Relaxed structures: Zr4MoC5

One point defect at a time was put into Zr4MoC5: C vacancy (site 3 of 3); Zr vacancy (site 1 of 2); Mo-on-Zr antisite (site 1 of 2). The perfect cell has 30 atoms. Its lattice was held, and the atoms relaxed.

Zr4MoC5 (R-3m), relaxed in PBE (VASP):
{"group": "R-3m", "cell": {"a": 3.277, "c": 40.141}, "sites": [["C", "3a", 0, 0, 0], ["C", "6c", 0, 0, 0.1963], ["C", "6c", 0, 0, 0.4019], ["Mo", "3b", 0, 0, 0.5], ["Zr", "6c", 0, 0, 0.1026], ["Zr", "6c", 0, 0, 0.2991]]}

A neutral C vacancy (site 3 of 3) in Zr4MoC5 (R-3m), 30-atom cell, relaxed in PBE (VASP):
29
Lattice="4.9162 -2.8384 0 4.9162 2.8384 0 -1.6387 0.9461 13.3804" pbc="T T T"
C 0 0 0.001
Zr 3.279 -1.893 1.352
Zr 1.635 0.942 1.351
Zr 4.917 0.952 1.351
C 1.642 -0.948 2.746
C 4.917 -0.943 2.748
C 3.275 1.89 2.748
Zr 3.278 0 4.017
Zr 6.556 -0.001 4.017
Zr 0 0 4.167
C 3.294 -1.902 5.5
C 1.624 0.938 5.501
C 4.916 0.963 5.501
Mo 1.898 -1.096 6.647
Mo 4.918 -0.65 6.647
Mo 3.022 1.742 6.647
C 3.277 -0.001 7.921
C 6.556 0 7.921
Zr 3.208 -1.852 9.346
Zr 4.915 0.868 9.345
Zr 1.705 0.986 9.345
C 1.647 -0.951 10.611
C 4.916 -0.934 10.61
C 3.267 1.886 10.61
Zr 0.001 0 12.008
Zr 3.277 0.002 12.054
Zr 6.553 0 12.054
C 1.639 0.947 13.373
C 4.915 0.946 13.373

A neutral Zr vacancy (site 1 of 2) in Zr4MoC5 (R-3m), 30-atom cell, relaxed in PBE (VASP):
29
Lattice="4.9162 -2.8384 0 4.9162 2.8384 0 -1.6387 0.9461 13.3804" pbc="T T T"
C 6.541 0.003 0.001
C 9.814 0.003 0.037
Zr 1.601 0.944 1.419
Zr 8.195 0.935 1.42
Zr 4.906 0.973 1.42
C 1.717 -0.99 2.719
C 4.896 -0.836 2.72
C 3.172 1.84 2.721
Zr 3.261 0.005 4.037
Zr 6.538 0.004 4.155
C 4.907 0.921 5.566
C 1.647 0.972 5.562
C 8.145 0.961 5.567
Mo 1.604 -0.673 6.647
Mo 4.678 -1.086 6.655
Mo 3.503 1.788 6.65
C 3.261 0.005 7.891
C 4.9 2.845 7.899
C 6.538 0.003 7.951
Zr 4.926 0.936 9.274
Zr 8.152 0.936 9.283
Zr 1.624 0.98 9.27
C 4.898 -0.945 10.644
C 3.264 1.897 10.644
C 6.538 1.899 10.644
Zr 3.26 0.017 12.03
Zr 6.529 -0.003 12.046
Zr 4.913 2.838 12.031
C 1.623 0.953 13.372

A neutral Mo-on-Zr antisite (site 1 of 2) in Zr4MoC5 (R-3m), 30-atom cell, relaxed in PBE (VASP):
30
Lattice="4.9162 -2.8384 0 4.9162 2.8384 0 -1.6387 0.9461 13.3804" pbc="T T T"
C 0.001 0 0.019
C 3.277 0 0.028
C 6.555 0.001 0.028
Zr 3.267 -1.886 1.388
Zr 4.916 0.934 1.388
Zr 1.649 0.952 1.388
C 4.917 -1.024 2.808
C 1.572 -0.908 2.81
C 3.345 1.931 2.808
Mo 0.003 -0.002 3.924
Zr 3.279 0 4.186
Zr 6.556 -0.001 4.186
C 3.312 -1.912 5.456
C 1.604 0.926 5.454
C 4.917 0.986 5.454
Mo 4.917 -1.122 6.651
Mo 1.482 -0.856 6.65
Mo 3.43 1.979 6.651
C 3.277 0.001 7.85
C 6.554 0 7.85
C 0 0 7.931
Zr 3.272 -1.889 9.253
Zr 1.644 0.949 9.257
Zr 4.916 0.94 9.257
C 1.638 -0.946 10.631
C 4.916 -0.946 10.631
C 3.277 1.892 10.631
Zr -0.006 0.003 12.024
Zr 3.277 -0.006 12.02
Zr 6.56 0.003 12.02
